Relaxed structures: GaNbO4

In GaNbO4, a fraction x of the Nb atoms was replaced by Ta. Every composition used one cell of 12 atoms with 2 of these sites, and the atoms and the lattice relaxed.

GaNbO4 (C2/m), relaxed in BEEF-vdW (VASP):
{"group": "C2/m", "cell": {"a": 12.708, "b": 3.809, "c": 6.735, "beta": 107.95}, "sites": [["Ga", "4i", 0.1959, 0, 0.314], ["Nb", "4i", 0.1023, 0, 0.7335], ["O", "4i", 0.0532, 0, 0.363], ["O", "4i", 0.1362, 0.5, 0.703], ["O", "4i", 0.1365, 0, 0.0137], ["O", "4i", 0.2422, 0.5, 0.3538]]}

Ga2TaNbO8 (Cm), relaxed in PBEsol (our DFT code):
{"group": "Cm", "cell": {"a": 12.528, "b": 3.797, "c": 6.603, "beta": 107.94}, "sites": [["Ga", "2a", 0.1966, 0, 0.3124], ["Ga", "2a", 0.3036, 0.5, 0.6849], ["Nb", "2a", 0.3961, 0.5, 0.2707], ["O", "2a", 0.0545, 0, 0.3686], ["O", "2a", 0.1371, 0.5, 0.701], ["O", "2a", 0.1376, 0, 0.015], ["O", "2a", 0.2417, 0.5, 0.3553], ["O", "2a", 0.2581, 0, 0.6466], ["O", "2a", 0.3624, 0, 0.2983], ["O", "2a", 0.3625, 0.5, 0.9858], ["O", "2a", 0.4456, 0.5, 0.6337], ["Ta", "2a", 0.1041, 0, 0.7276]]}

Ga2TaNbO8 (Cm), relaxed in BEEF-vdW (VASP):
{"group": "Cm", "cell": {"a": 12.709, "b": 3.819, "c": 6.72, "beta": 107.89}, "sites": [["Ga", "2a", 0.1954, 0, 0.3102], ["Ga", "2a", 0.3048, 0.5, 0.6862], ["Nb", "2a", 0.3973, 0.5, 0.268], ["O", "2a", 0.0538, 0, 0.3668], ["O", "2a", 0.1356, 0.5, 0.7019], ["O", "2a", 0.1366, 0, 0.014], ["O", "2a", 0.2423, 0.5, 0.3547], ["O", "2a", 0.2574, 0, 0.6482], ["O", "2a", 0.3638, 0.5, 0.9873], ["O", "2a", 0.3638, 0, 0.297], ["O", "2a", 0.4461, 0.5, 0.6358], ["Ta", "2a", 0.103, 0, 0.7298]]}
